Relaxed structures: ZnIn2Se4

One point defect at a time was put into ZnIn2Se4: Zn vacancy; Se vacancy; Zn-on-In antisite. The perfect cell has 28 atoms. Its lattice was held, and the atoms relaxed.

ZnIn2Se4 (P-42m), relaxed in r2SCAN+D3(BJ)-ATM:
{"group": "P-42m", "cell": {"a": 5.768, "c": 5.673}, "sites": [["In", "2f", 0, 0.5, 0.5], ["Se", "4n", 0.2623, 0.2623, 0.2166], ["Zn", "1a", 0, 0, 0]]}

A neutral Zn vacancy in ZnIn2Se4 (P-42m), 28-atom cell, spin-polarized, relaxed in r2SCAN:
{"group": "I-42m", "cell": {"a": 11.602, "c": 11.406}, "sites": [["In", "16j", 0.0006, 0.2485, 0.258], ["Se", "8i", 0.0972, 0.0972, 0.8779], ["Se", "8i", 0.1355, 0.1355, 0.4011], ["Se", "16j", 0.1272, 0.3662, 0.11], ["Zn", "2b", 0, 0, 0.5], ["Zn", "4c", 0, 0.5, 0]]}

A neutral Zn vacancy in ZnIn2Se4 (P-42m), 28-atom cell, spin-polarized, relaxed in PBEsol:
{"group": "I-42m", "cell": {"a": 11.486, "c": 11.258}, "sites": [["In", "16j", 0.0006, 0.2482, 0.2579], ["Se", "8i", 0.0954, 0.0954, 0.8813], ["Se", "8i", 0.1375, 0.1375, 0.4043], ["Se", "16j", 0.1292, 0.364, 0.107], ["Zn", "2b", 0, 0, 0.5], ["Zn", "4c", 0, 0.5, 0]]}

A neutral Zn vacancy in ZnIn2Se4 (P-42m), 28-atom cell, spin-polarized, relaxed in r2SCAN+D3(BJ)-ATM:
{"group": "I-42m", "cell": {"a": 11.536, "c": 11.345}, "sites": [["In", "16j", 0.0004, 0.2485, 0.2577], ["Se", "8i", 0.0976, 0.0976, 0.8796], ["Se", "8i", 0.1362, 0.1362, 0.4016], ["Se", "16j", 0.1278, 0.3654, 0.1091], ["Zn", "2b", 0, 0, 0.5], ["Zn", "4c", 0, 0.5, 0]]}

A neutral Se vacancy in ZnIn2Se4 (P-42m), 28-atom cell, relaxed in r2SCAN:
27
Lattice="5.8011 5.8011 5.7032 -5.8011 5.8011 5.7032 -5.8011 -5.8011 5.7032" pbc="T T T"
In -2.834 -0.007 2.881
In -0.071 2.926 2.882
Se 1.526 1.534 4.419
Se -4.271 1.564 4.445
Se 4.267 4.275 4.419
Se -4.318 -4.284 4.547
Se -1.517 -1.483 4.547
Se -1.546 4.365 4.459
Zn -5.816 5.736 5.718
Zn 0.064 5.737 5.735
Se -1.513 1.526 6.945
Se -4.322 -1.479 7.001
Se 1.569 4.232 7.02
Se -4.523 4.124 7.055
In -8.373 0.433 8.544
In -6.234 2.572 8.544
In -3.012 5.736 8.485
In -2.926 0.071 8.585
In 0.007 2.834 8.584
Se -1.564 4.271 10.148
Se -4.365 1.546 10.162
Zn 0.277 5.524 10.986
Zn -5.736 5.816 11.421
Se -1.526 1.513 12.648
Se -7.26 1.459 12.686
Se -4.124 4.523 12.758
In -5.736 3.012 14.189

A neutral Se vacancy in ZnIn2Se4 (P-42m), 28-atom cell, relaxed in PBEsol:
27
Lattice="5.7432 5.7432 5.6288 -5.7432 5.7432 5.6288 -5.7432 -5.7432 5.6288" pbc="T T T"
In -2.812 -0.007 2.846
Se 1.528 1.545 4.394
Se -4.21 1.575 4.431
Se 4.199 4.215 4.394
Se -1.56 4.305 4.428
Se -4.247 -4.219 4.52
Se -1.524 -1.496 4.52
Zn 0.063 5.68 5.659
Se -1.522 1.538 6.82
Se -4.224 -1.519 6.873
Se -4.456 4.06 6.925
Se 1.576 4.167 6.89
In -8.287 0.424 8.417
In -6.168 2.544 8.417
In -2.983 5.681 8.379
In -5.814 -2.842 8.47
In -2.901 0.071 8.47
In 0.007 2.812 8.475
Se -4.305 1.56 10.057
Se -1.575 4.21 10.059
Zn 0.273 5.47 10.854
Zn -5.687 5.762 11.268
Zn -0.019 11.43 11.268
Se -1.538 1.522 12.449
Se -7.211 1.468 12.484
Se -4.06 4.456 12.554
In -5.681 2.983 14.007

A neutral Se vacancy in ZnIn2Se4 (P-42m), 28-atom cell, relaxed in r2SCAN+D3(BJ)-ATM:
27
Lattice="5.7682 5.7682 5.6725 -5.7682 5.7682 5.6725 -5.7682 -5.7682 5.6725" pbc="T T T"
In -2.82 -0.006 2.867
In -0.072 2.909 2.873
Se 1.527 1.533 4.409
Se -4.242 1.564 4.435
Se 4.235 4.241 4.409
Se -1.553 4.338 4.441
Se -4.28 -4.257 4.524
Se -1.512 -1.489 4.524
Zn -5.78 5.706 5.684
Zn 0.062 5.706 5.703
Se -1.512 1.523 6.9
Se -4.286 -1.482 6.961
Se -4.487 4.093 7.005
Se 1.567 4.201 6.971
In -2.995 5.704 8.443
In -2.909 0.072 8.545
In -8.32 0.43 8.477
In -6.198 2.552 8.477
In 0.006 2.82 8.539
Se -4.338 1.553 10.114
Se -1.564 4.242 10.107
Zn 0.269 5.499 10.94
Zn -5.706 5.78 11.356
Se -7.227 1.459 12.612
Se -1.523 1.512 12.572
Se -4.093 4.487 12.678
In -5.704 2.995 14.115

A neutral Zn-on-In antisite in ZnIn2Se4 (P-42m), 28-atom cell, relaxed in r2SCAN:
{"group": "I222", "cell": {"a": 11.406, "b": 11.602, "c": 11.602}, "sites": [["In", "2b", 0, 0.5, 0.5], ["In", "2c", 0, 0, 0.5], ["In", "2d", 0, 0.5, 0], ["In", "8k", 0.0016, 0.2464, 0.2468], ["Se", "8k", 0.1337, 0.1152, 0.1221], ["Se", "8k", 0.1399, 0.3794, 0.3688], ["Se", "8k", 0.1409, 0.3797, 0.8696], ["Se", "8k", 0.1411, 0.1204, 0.6299], ["Zn", "2a", 0, 0, 0], ["Zn", "8k", 0.2479, 0.2471, 0.0012]]}

A neutral Zn-on-In antisite in ZnIn2Se4 (P-42m), 28-atom cell, relaxed in PBEsol:
{"group": "I222", "cell": {"a": 11.258, "b": 11.486, "c": 11.486}, "sites": [["In", "2b", 0, 0.5, 0.5], ["In", "2c", 0, 0, 0.5], ["In", "2d", 0, 0.5, 0], ["In", "8k", 0.0016, 0.2466, 0.2466], ["Se", "8k", 0.1364, 0.1128, 0.1236], ["Se", "8k", 0.1431, 0.3817, 0.3664], ["Se", "8k", 0.1442, 0.3819, 0.8673], ["Se", "8k", 0.1443, 0.1186, 0.6318], ["Zn", "2a", 0, 0, 0], ["Zn", "8k", 0.2479, 0.2473, 0.0007]]}

A neutral Zn-on-In antisite in ZnIn2Se4 (P-42m), 28-atom cell, relaxed in r2SCAN+D3(BJ)-ATM:
{"group": "I222", "cell": {"a": 11.345, "b": 11.536, "c": 11.536}, "sites": [["In", "2b", 0, 0.5, 0.5], ["In", "2c", 0, 0, 0.5], ["In", "2d", 0, 0.5, 0], ["In", "8k", 0.0016, 0.2464, 0.2467], ["Se", "8k", 0.1346, 0.1142, 0.1228], ["Se", "8k", 0.1407, 0.3802, 0.3679], ["Se", "8k", 0.1418, 0.3804, 0.8688], ["Se", "8k", 0.142, 0.1198, 0.6305], ["Zn", "2a", 0, 0, 0], ["Zn", "8k", 0.2479, 0.247, 0.001]]}
